Computed properties of InAl2NSb2 (I-4m2)

InAl2NSb2 was modelled from InAl2NAs2 (I-4m2; itself made from AlAs by substitution) by replacing As by Sb.

Structure relaxed by PBE in the program VASP. Relaxed separately: the machine-learned potential PET-OMat-S.

Computing times, on virtual CPUs of a shared server
Method | k-points | One run
PBE (VASP) | 9×9×9 | 4.5 min on 1 CPU
r2SCAN (VASP) | 9×9×9 | 11 min on 2 CPUs
HSEsol (VASP) | 5×5×5 | 9.2 min on 12 CPUs
PET-OMat-S | n/a | under 1 s on 1 CPU
One run is the wall time to compute the 6-atom cell from scratch, at fixed geometry with those k-points, plus any analysis of its bands, orbitals and charges, which differs between methods.

A machine-learned potential finds that this structure, once disturbed, distorts and gains at least 203 meV per atom. The density of states is a broadened average over interpolated bands, and can be 20% or more from the value at the Fermi level itself.

Property | PBE | PET-OMat-S
Formation energy (eV/atom) | −0.011 | −0.050
Volume per atom (Å³) | 23.08 | 22.93
Density of states at E_F (states/eV per atom) | 0.36 | n/a
Highest phonon at Γ (cm⁻¹) | n/a | 368

It has no band gap in PBE.

At 0 K, local-orbital LDA in the program CP2K finds it unstable against strain.

The crystal is tetragonal (I-4m2). Its primitive cell in POSCAR format:
InAl2NSb2
1.0
0 -3.9827 0
-3.9827 0 0
1.9914 -1.9914 -8.731
N Al Sb In
1 2 2 1
Direct
0.75 0.75 0.5
0.287 0.713 0.426
0.713 0.287 0.574
0.388 0.112 0.2239
0.112 0.388 0.7761
0 0 0